Relaxed structures: Cd2HgSeTe2

Films of Cd2HgSeTe2 with (11-20) faces were cut to different thicknesses. Each has the bulk's composition, and bare surfaces. Indices refer to the conventional cell of the ordered crystal (P3m1). The in-plane lattice was held at the bulk's, and all atoms relaxed.

Cd2HgSeTe2 (P3m1), relaxed in PBEsol (VASP):
{"group": "P3m1", "cell": {"a": 4.507, "c": 11.032}, "sites": [["Cd", "1a", 0, 0, 0.0133], ["Cd", "1c", "2/3", "1/3", 0.6666], ["Hg", "1b", "1/3", "2/3", 0.321], ["Se", "1b", "1/3", "2/3", 0.0795], ["Te", "1a", 0, 0, 0.7573], ["Te", "1c", "2/3", "1/3", 0.4124]]}

Cd2HgSeTe2 (P3m1), relaxed in LDA (CP2K):
{"group": "P3m1", "cell": {"a": 4.475, "c": 10.951}, "sites": [["Cd", "1a", 0, 0, 0.0138], ["Cd", "1c", "2/3", "1/3", 0.6666], ["Hg", "1b", "1/3", "2/3", 0.3202], ["Se", "1b", "1/3", "2/3", 0.0794], ["Te", "1a", 0, 0, 0.7577], ["Te", "1c", "2/3", "1/3", 0.4123]]}

The (11-20) surface of Cd2HgSeTe2 (P3m1), 4.5 Å film, relaxed in PBEsol (VASP):
12
Lattice="11.0319 0 0 0 7.8067 0 0 0 15.2483" pbc="T T F"
Te 6.338 6.752 6.139
Te 2.604 4.044 6.183
Se 9.976 1.487 6.432
Cd 3.817 6.31 7.233
Hg 7.525 1.158 7.317
Cd 0.078 3.668 7.281
Hg 7.525 5.061 7.932
Cd 3.817 2.407 8.015
Cd 0.078 7.572 7.967
Se 9.976 5.391 8.816
Te 2.604 0.141 9.066
Te 6.338 2.848 9.11

The (11-20) surface of Cd2HgSeTe2 (P3m1), 4.5 Å film, relaxed in LDA (CP2K):
12
Lattice="10.9504 0 0 0 7.7517 0 0 0 15.2483" pbc="T T F"
Te 6.29 6.705 6.136
Te 2.582 4.007 6.181
Se 9.902 1.487 6.429
Cd 3.788 6.259 7.234
Hg 7.478 1.149 7.319
Cd 0.073 3.65 7.292
Hg 7.478 5.025 7.929
Cd 3.788 2.383 8.014
Cd 0.073 7.526 7.957
Se 9.902 5.362 8.82
Te 2.582 0.131 9.068
Te 6.29 2.829 9.112

The (11-20) surface of Cd2HgSeTe2 (P3m1), 6.7 Å film, relaxed in PBEsol (VASP):
18
Lattice="11.0319 0 0 0 7.8067 0 0 0 17.4966" pbc="T T F"
Te 2.671 3.871 6.246
Te 6.522 6.478 6.21
Se 10.137 1.374 6.481
Cd 3.855 6.264 6.919
Hg 7.606 1.082 6.978
Cd 0.039 3.723 7.08
Te 2.632 0.14 8.748
Cd 10.818 0.173 8.748
Te 6.314 2.79 8.748
Cd 3.469 2.853 8.748
Se 9.961 5.408 8.748
Hg 7.19 5.507 8.748
Cd 0.039 3.723 10.417
Hg 7.606 1.082 10.519
Cd 3.855 6.264 10.577
Se 10.137 1.374 11.016
Te 2.671 3.871 11.25
Te 6.522 6.478 11.287

The (11-20) surface of Cd2HgSeTe2 (P3m1), 6.7 Å film, relaxed in LDA (CP2K):
18
Lattice="10.9504 0 0 0 7.7517 0 0 0 17.4966" pbc="T T F"
Te 6.478 6.428 6.218
Te 2.649 3.836 6.258
Se 10.067 1.36 6.494
Cd 3.825 6.222 6.927
Hg 7.557 1.075 7.002
Cd 0.031 3.698 7.098
Te 2.607 0.141 8.748
Cd 10.735 0.172 8.748
Cd 3.442 2.831 8.748
Te 6.264 2.781 8.748
Se 9.879 5.38 8.748
Hg 7.15 5.471 8.748
Cd 0.031 3.698 10.398
Hg 7.557 1.075 10.495
Cd 3.825 6.222 10.57
Se 10.067 1.36 11.002
Te 2.649 3.836 11.239
Te 6.478 6.428 11.279

The (11-20) surface of Cd2HgSeTe2 (P3m1), 9.0 Å film, relaxed in PBEsol (VASP):
24
Lattice="11.0319 0 0 0 7.8067 0 0 0 19.7449" pbc="T T F"
Te 6.469 6.561 6.094
Te 2.66 3.904 6.166
Se 10.125 1.377 6.5
Cd 3.872 6.231 7.032
Hg 7.613 1.05 7.112
Cd 0.117 3.655 7.241
Hg 7.351 5.295 8.39
Cd 3.598 2.729 8.503
Cd 10.846 0.084 8.653
Te 2.646 0.094 8.859
Te 6.39 2.716 8.923
Se 10.019 5.337 8.871
Te 6.39 6.62 10.822
Se 10.019 1.434 10.874
Te 2.646 3.997 10.886
Cd 10.846 3.987 11.092
Cd 3.598 6.632 11.242
Hg 7.351 1.392 11.355
Cd 0.117 7.559 12.504
Hg 7.613 4.954 12.633
Cd 3.872 2.327 12.713
Se 10.125 5.28 13.245
Te 2.66 0.001 13.579
Te 6.469 2.658 13.651

The (11-20) surface of Cd2HgSeTe2 (P3m1), 9.0 Å film, relaxed in LDA (CP2K):
24
Lattice="10.9504 0 0 0 7.7517 0 0 0 19.7449" pbc="T T F"
Te 6.427 6.496 6.116
Te 2.636 3.87 6.183
Se 10.06 1.365 6.516
Cd 3.841 6.185 7.048
Hg 7.57 1.031 7.124
Cd 0.103 3.638 7.257
Hg 7.301 5.281 8.436
Cd 3.569 2.709 8.514
Cd 10.764 0.084 8.662
Te 2.624 0.093 8.867
Te 6.343 2.701 8.913
Se 9.941 5.306 8.887
Te 6.343 6.577 10.832
Se 9.941 1.43 10.858
Te 2.624 3.969 10.878
Cd 10.764 3.96 11.083
Cd 3.569 6.585 11.23
Hg 7.301 1.405 11.309
Cd 0.103 7.514 12.488
Hg 7.57 4.907 12.621
Cd 3.841 2.31 12.697
Se 10.06 5.241 13.229
Te 6.427 2.62 13.629
Te 2.636 7.746 13.562
